Relaxed structures: ZrPtGe

Biaxial strain was applied to ZrPtGe in the (111) plane. Positive strain is tensile. Indices refer to the conventional cell of the ordered crystal (F-43m). The atoms and the rest of the lattice relaxed, so that the only stress is the imposed one.

ZrPtGe (F-43m), -2% biaxial strain in the (111) plane, relaxed in PBEsol (Quantum ESPRESSO):
{"group": "R3m", "cell": {"a": 4.246, "c": 10.797}, "sites": [["Ge", "3a", 0, 0, 0.5018], ["Pt", "3a", 0, 0, 0.7509], ["Zr", "3a", 0, 0, 0.9973]]}

ZrPtGe (F-43m), -2% biaxial strain in the (111) plane, relaxed in PBE (GPAW):
{"group": "R3m", "cell": {"a": 4.294, "c": 10.91}, "sites": [["Ge", "3a", 0, 0, 0.4982], ["Pt", "3a", 0, 0, 0.2492], ["Zr", "3a", 0, 0, 0.0026]]}

ZrPtGe (F-43m), -1% biaxial strain in the (111) plane, relaxed in PBEsol (Quantum ESPRESSO):
{"group": "R3m", "cell": {"a": 4.29, "c": 10.703}, "sites": [["Ge", "3a", 0, 0, 0.4991], ["Pt", "3a", 0, 0, 0.2496], ["Zr", "3a", 0, 0, 0.0013]]}

ZrPtGe (F-43m), -1% biaxial strain in the (111) plane, relaxed in PBE (GPAW):
{"group": "R3m", "cell": {"a": 4.337, "c": 10.818}, "sites": [["Ge", "3a", 0, 0, 0.4991], ["Pt", "3a", 0, 0, 0.2496], ["Zr", "3a", 0, 0, 0.0013]]}

ZrPtGe (F-43m), +1% biaxial strain in the (111) plane, relaxed in PBEsol (Quantum ESPRESSO):
{"group": "R3m", "cell": {"a": 4.376, "c": 10.53}, "sites": [["Ge", "3a", 0, 0, 0.5009], ["Pt", "3a", 0, 0, 0.2504], ["Zr", "3a", 0, 0, 0.9987]]}

ZrPtGe (F-43m), +1% biaxial strain in the (111) plane, relaxed in PBE (GPAW):
{"group": "R3m", "cell": {"a": 4.425, "c": 10.649}, "sites": [["Ge", "3a", 0, 0, 0.5009], ["Pt", "3a", 0, 0, 0.2504], ["Zr", "3a", 0, 0, 0.9987]]}

ZrPtGe (F-43m), +2% biaxial strain in the (111) plane, relaxed in PBEsol (Quantum ESPRESSO):
{"group": "R3m", "cell": {"a": 4.42, "c": 10.45}, "sites": [["Ge", "3a", 0, 0, 0.5018], ["Pt", "3a", 0, 0, 0.2507], ["Zr", "3a", 0, 0, 0.9974]]}

ZrPtGe (F-43m), +2% biaxial strain in the (111) plane, relaxed in PBE (GPAW):
{"group": "R3m", "cell": {"a": 4.469, "c": 10.571}, "sites": [["Ge", "3a", 0, 0, 0.5018], ["Pt", "3a", 0, 0, 0.2507], ["Zr", "3a", 0, 0, 0.9975]]}

ZrPtGe (F-43m), +2% biaxial strain in the (111) plane, other dimensions held, relaxed in PBEsol (Quantum ESPRESSO):
{"group": "R3m", "cell": {"a": 4.42, "c": 10.614}, "sites": [["Ge", "3a", 0, 0, 0.5009], ["Pt", "3a", 0, 0, 0.2505], ["Zr", "3a", 0, 0, 0.9987]]}

ZrPtGe (F-43m), +2% biaxial strain in the (111) plane, other dimensions held, relaxed in PBE (GPAW):
{"group": "R3m", "cell": {"a": 4.469, "c": 10.732}, "sites": [["Ge", "3a", 0, 0, 0.5009], ["Pt", "3a", 0, 0, 0.2504], ["Zr", "3a", 0, 0, 0.9987]]}
